Relaxed structures: MgAgSn

Films of MgAgSn with (110) faces were cut to different thicknesses. Each has the bulk's composition, and bare surfaces. Indices refer to the conventional cell of the ordered crystal (I4/mmm). The in-plane lattice was held at the bulk's, and all atoms relaxed.

MgAgSn (I4/mmm), relaxed in PBEsol:
{"group": "I4/mmm", "cell": {"a": 3.21, "c": 24.711}, "sites": [["Ag", "4e", 0, 0, 0.2843], ["Mg", "4e", 0, 0, 0.1481], ["Sn", "4e", 0, 0, 0.4387]]}

The (110) surface of MgAgSn (I4/mmm), 4.5 Å film, relaxed in r2SCAN:
12
Lattice="4.6149 0 0 -2.3074 12.2048 0 0 0 15.2567" pbc="T T F"
Mg 2.307 3.675 6.397
Mg 0 8.529 6.397
Ag 0 5.286 6.493
Ag 2.307 6.918 6.493
Sn 0 1.604 6.563
Sn 2.307 10.601 6.563
Sn 2.307 1.604 8.693
Sn 0 10.601 8.693
Ag 2.307 5.286 8.763
Ag 0 6.918 8.763
Mg 0 3.675 8.86
Mg 2.307 8.529 8.86

The (110) surface of MgAgSn (I4/mmm), 4.5 Å film, relaxed in PBEsol:
12
Lattice="4.5316 0 0 -2.2658 12.3929 0 0 0 15.2567" pbc="T T F"
Mg 2.266 3.687 6.375
Mg 0 8.706 6.375
Sn 0 1.591 6.572
Ag 0 5.33 6.571
Ag 2.266 7.062 6.571
Sn 2.266 10.802 6.572
Sn 2.266 1.591 8.685
Ag 2.266 5.33 8.686
Ag 0 7.062 8.686
Sn 0 10.802 8.685
Mg 0 3.687 8.881
Mg 2.266 8.706 8.881

The (110) surface of MgAgSn (I4/mmm), 6.8 Å film, relaxed in r2SCAN:
18
Lattice="4.6149 0 0 -2.3074 12.2048 0 0 0 17.5134" pbc="T T F"
Sn 0 1.49 6.326
Mg 2.307 3.513 6.349
Mg 0 8.692 6.349
Sn 2.307 10.714 6.326
Ag 0 5.283 6.71
Ag 2.307 6.922 6.71
Sn 2.307 1.463 8.757
Mg 0 3.364 8.757
Ag 2.307 5.029 8.757
Ag 0 7.175 8.757
Mg 2.307 8.84 8.757
Sn 0 10.742 8.757
Ag 0 5.283 10.804
Ag 2.307 6.922 10.804
Sn 0 1.49 11.187
Mg 2.307 3.513 11.164
Mg 0 8.692 11.164
Sn 2.307 10.714 11.187

The (110) surface of MgAgSn (I4/mmm), 6.8 Å film, relaxed in PBEsol:
18
Lattice="4.5316 0 0 -2.2658 12.3929 0 0 0 17.5134" pbc="T T F"
Sn 0 1.463 6.373
Mg 2.266 3.609 6.359
Mg 0 8.784 6.359
Sn 2.266 10.93 6.373
Ag 0 5.365 6.796
Ag 2.266 7.028 6.796
Sn 2.266 1.463 8.757
Mg 0 3.409 8.757
Ag 2.266 5.076 8.757
Ag 0 7.317 8.757
Mg 2.266 8.984 8.757
Sn 0 10.93 8.757
Ag 0 5.365 10.718
Ag 2.266 7.028 10.718
Sn 0 1.463 11.14
Sn 2.266 10.93 11.14
Mg 2.266 3.609 11.154
Mg 0 8.784 11.154

The (110) surface of MgAgSn (I4/mmm), 9.0 Å film, relaxed in r2SCAN:
24
Lattice="4.6149 0 0 -2.3074 12.2048 0 0 0 19.77" pbc="T T F"
Sn 0 1.696 6.306
Mg 2.307 3.809 6.325
Mg 0 8.396 6.325
Sn 2.307 10.508 6.306
Ag 0 5.28 6.659
Ag 2.307 6.925 6.659
Sn 2.307 1.472 8.382
Sn 0 10.732 8.382
Mg 0 3.425 8.805
Ag 2.307 5.176 8.833
Ag 0 7.029 8.833
Mg 2.307 8.779 8.805
Ag 0 5.176 10.937
Ag 2.307 7.029 10.937
Mg 2.307 3.425 10.965
Mg 0 8.779 10.965
Sn 0 1.472 11.388
Sn 2.307 10.732 11.388
Ag 2.307 5.28 13.111
Ag 0 6.925 13.111
Mg 0 3.809 13.445
Mg 2.307 8.396 13.445
Sn 2.307 1.696 13.464
Sn 0 10.508 13.464

The (110) surface of MgAgSn (I4/mmm), 9.0 Å film, relaxed in PBEsol:
24
Lattice="4.5316 0 0 -2.2658 12.3929 0 0 0 19.77" pbc="T T F"
Sn 0 1.64 6.373
Mg 2.266 3.832 6.369
Mg 0 8.561 6.369
Sn 2.266 10.753 6.373
Ag 0 5.376 6.732
Ag 2.266 7.016 6.732
Sn 2.266 1.477 8.47
Sn 0 10.915 8.47
Mg 0 3.486 8.79
Mg 2.266 8.907 8.79
Ag 2.266 5.243 8.858
Ag 0 7.15 8.858
Ag 0 5.243 10.912
Ag 2.266 7.15 10.912
Mg 2.266 3.486 10.98
Mg 0 8.907 10.98
Sn 0 1.477 11.3
Sn 2.266 10.915 11.3
Ag 2.266 5.376 13.038
Ag 0 7.016 13.038
Sn 2.266 1.64 13.397
Mg 0 3.832 13.402
Mg 2.266 8.561 13.402
Sn 0 10.753 13.397
